Relaxed structures: B8N7P

A uniaxial stress strained B8N7P along [100]. Positive strain is tensile. Indices refer to the conventional cell of the ordered crystal (Cm). The atoms and the rest of the lattice relaxed, so that the only stress is the imposed one.

B8N7P (Cm), -1.6% uniaxial strain along [100], relaxed in PBE (VASP):
{"group": "Cm", "cell": {"a": 8.668, "b": 2.648, "c": 9.248, "beta": 99.84}, "sites": [["B", "2a", 0.002, 0, 0.5003], ["B", "2a", 0.0076, 0.5, 0.2576], ["B", "2a", 0.2489, 0, 0.8491], ["B", "2a", 0.2492, 0.5, 0.6185], ["B", "2a", 0.2532, 0, 0.3837], ["B", "2a", 0.2649, 0.5, 0.1557], ["B", "2a", 0.4743, 0.5, 0.994], ["B", "2a", 0.4988, 0, 0.7423], ["N", "2a", 0.184, 0.5, 0.7647], ["N", "2a", 0.1888, 0, 0.5309], ["N", "2a", 0.1926, 0.5, 0.2972], ["N", "2a", 0.4281, 0, 0.8944], ["N", "2a", 0.4364, 0.5, 0.6521], ["N", "2a", 0.4406, 0, 0.41], ["N", "2a", 0.4441, 0.5, 0.1676], ["P", "2a", 0.1867, 0, 0.032]]}

B8N7P (Cm), -0.8% uniaxial strain along [100], relaxed in PBE (VASP):
{"group": "Cm", "cell": {"a": 8.739, "b": 2.647, "c": 9.24, "beta": 99.97}, "sites": [["B", "2a", 0.0019, 0, 0.5003], ["B", "2a", 0.0075, 0.5, 0.2575], ["B", "2a", 0.249, 0.5, 0.6185], ["B", "2a", 0.2492, 0, 0.8493], ["B", "2a", 0.2531, 0, 0.3837], ["B", "2a", 0.2653, 0.5, 0.1557], ["B", "2a", 0.4746, 0.5, 0.9942], ["B", "2a", 0.4987, 0, 0.7424], ["N", "2a", 0.184, 0.5, 0.7647], ["N", "2a", 0.1888, 0, 0.5308], ["N", "2a", 0.1925, 0.5, 0.2971], ["N", "2a", 0.4279, 0, 0.8946], ["N", "2a", 0.4365, 0.5, 0.6521], ["N", "2a", 0.4406, 0, 0.4099], ["N", "2a", 0.4439, 0.5, 0.1674], ["P", "2a", 0.1865, 0, 0.0319]]}

B8N7P (Cm), +0.8% uniaxial strain along [100], relaxed in PBE (VASP):
{"group": "Cm", "cell": {"a": 8.88, "b": 2.645, "c": 9.224, "beta": 100.23}, "sites": [["B", "2a", 0.0016, 0, 0.5003], ["B", "2a", 0.0072, 0.5, 0.2572], ["B", "2a", 0.2487, 0.5, 0.6185], ["B", "2a", 0.2498, 0, 0.8496], ["B", "2a", 0.2526, 0, 0.3835], ["B", "2a", 0.2659, 0.5, 0.1556], ["B", "2a", 0.4754, 0.5, 0.9945], ["B", "2a", 0.4986, 0, 0.7425], ["N", "2a", 0.1842, 0.5, 0.7649], ["N", "2a", 0.1888, 0, 0.5308], ["N", "2a", 0.1925, 0.5, 0.2968], ["N", "2a", 0.4276, 0, 0.8949], ["N", "2a", 0.4367, 0.5, 0.6523], ["N", "2a", 0.4407, 0, 0.4098], ["N", "2a", 0.4435, 0.5, 0.167], ["P", "2a", 0.1862, 0, 0.0318]]}

B8N7P (Cm), +1.6% uniaxial strain along [100], relaxed in PBE (VASP):
{"group": "Cm", "cell": {"a": 8.95, "b": 2.643, "c": 9.217, "beta": 100.35}, "sites": [["B", "2a", 0.0014, 0, 0.5002], ["B", "2a", 0.0069, 0.5, 0.2571], ["B", "2a", 0.2485, 0.5, 0.6186], ["B", "2a", 0.2501, 0, 0.8497], ["B", "2a", 0.2523, 0, 0.3834], ["B", "2a", 0.2662, 0.5, 0.1555], ["B", "2a", 0.4757, 0.5, 0.9946], ["B", "2a", 0.4985, 0, 0.7426], ["N", "2a", 0.1844, 0.5, 0.765], ["N", "2a", 0.1889, 0, 0.5308], ["N", "2a", 0.1925, 0.5, 0.2967], ["N", "2a", 0.4275, 0, 0.8951], ["N", "2a", 0.4369, 0.5, 0.6523], ["N", "2a", 0.4409, 0, 0.4098], ["N", "2a", 0.4433, 0.5, 0.1669], ["P", "2a", 0.186, 0, 0.0318]]}

B8N7P (Cm), +1.6% uniaxial strain along [100], other dimensions held, relaxed in PBE (VASP):
{"group": "Cm", "cell": {"a": 8.95, "b": 2.646, "c": 9.236, "beta": 100.25}, "sites": [["B", "2a", 0.0014, 0, 0.5002], ["B", "2a", 0.0069, 0.5, 0.2571], ["B", "2a", 0.2485, 0.5, 0.6186], ["B", "2a", 0.2501, 0, 0.8497], ["B", "2a", 0.2523, 0, 0.3835], ["B", "2a", 0.2661, 0.5, 0.1555], ["B", "2a", 0.4757, 0.5, 0.9945], ["B", "2a", 0.4985, 0, 0.7425], ["N", "2a", 0.1845, 0.5, 0.765], ["N", "2a", 0.189, 0, 0.5308], ["N", "2a", 0.1925, 0.5, 0.2967], ["N", "2a", 0.4275, 0, 0.8951], ["N", "2a", 0.4369, 0.5, 0.6523], ["N", "2a", 0.4408, 0, 0.4098], ["N", "2a", 0.4432, 0.5, 0.1669], ["P", "2a", 0.1861, 0, 0.0318]]}
